Tetragonal NbIn2 from first principles

The starting structure is a calculated one from the Alexandria database (agm001907186).

How was it computed?
Our DFT code relaxed the cell in r2SCAN, with our DFT code's soft PAW datasets, plane waves to 500 eV, Gaussian smearing of 0.1 eV. A copy was also relaxed with the hybrid HSE06 (our DFT code).

Computing times, on virtual CPUs of a shared AMD EPYC server
Method | k-points | One run
r2SCAN (our DFT code) | 12×12×5 | 27 s on 1 CPU
TM (VASP) | 12×12×5 | not given
r2SCAN+D3(BJ) (our DFT code) | 12×12×5 | 16 s on 1 CPU
HSE06 (our DFT code) | 10×10×4 | 37 s on 2 CPUs
HSEsol (our DFT code) | 10×10×4 | 40 s on 2 CPUs
RPA@r2SCAN (VASP) | n/a | not given
PBEsol+DMFT (w2dynamics) | 20×20×8 | not given
One run is the wall time to compute the 3-atom cell from scratch, at fixed geometry with those k-points, plus any analysis of its bands, orbitals and charges, which differs between methods. The RPA's time for a cell covers about twenty starts of its program, on the primitive cell and several k-meshes, which count as one run. DMFT's k-points and times are for primitive cells, which can have fewer atoms, and one run covers its bands and all the iterations of its loop.

The plasma energy is the unscreened one, from the bands' slopes on the Fermi surface, which was sampled on a fine grid of its own, and not on the k-mesh. It is not the plasmon's energy, which is shifted by transitions between bands. Among metals that have been measured, Drude fits to optical data mostly come within 10% of such values for simple and noble metals. They are up to about 40% lower for transition metals and their compounds, and lower still for strongly correlated ones. The mean over directions is a root mean square, and can be far from the value in any one direction: here the values in the basal plane and along c differ by a factor of up to 2.7. The resistivity is only the part that phonons cause in a perfect, ordered crystal, by the Boltzmann equation with harmonic phonons and no thermal expansion. ABINIT's is scaled to our DFT code's PBEsol plasma energy. In tests, half of 74 compounds measured 1.1 to 2 times r2SCAN's value, or 1.2 to 2.1 times PBEsol's, in part from their defects. A quarter measured more, carbides often several times as much, and a few about a third less than was computed. The mean over directions is the inverse of the mean conductivity, and is near a polycrystal's value. HSE06 tends to make a metal's bands too wide and its moments too large, so a GGA is often nearer to measurement.

What does the calculation predict?
Method | Formation energy (eV/atom) | Volume per atom (Å³) | Resistivity from phonons at 300 K (mean over directions), in μΩ cm | Drude plasma energy (mean over directions), in eV
r2SCAN | −0.092 | 21.61 | 19.5 | 4.25
HSE06 | −0.082 | 21.45 | n/a | n/a

It has no band gap in r2SCAN, and the states at the Fermi level are mainly Nb d and In p. It has none in HSE06 or HSEsol either. rVV10 in the program Quantum ESPRESSO disagrees on the formation energy, giving 0.048 eV/atom. Dynamical mean-field theory (PBEsol+DMFT in w2dynamics; U = 3 eV and J = 0.48 eV on Nb d) describes the paramagnet at 600 K. Such results depend on U and J. The paramagnet is a Fermi liquid. It has a mass enhancement of 1.1 and no large unscreened d moment.

What is known of its stability?
At 0 K, r2SCAN finds no imaginary vibration in a supercell of 96 atoms. The RPA's numerical error is about 5 meV per atom in a crystal with a clear gap and 15 in one without, or at times three times that, so it doesn't resolve smaller differences. In RPA@r2SCAN (VASP), at the r2SCAN geometry, this crystal's formation energy from the elements is −0.056 eV/atom.

Where are the atoms?
The crystal is tetragonal (P4/mmm). Its primitive cell in extended XYZ format, in Å:
3
Lattice="2.1223 -2.1223 0 2.1223 2.1223 0 0 0 7.198" pbc="T T T"
Nb 0 0 0
In 2.122 0 2.174
In 2.122 0 5.023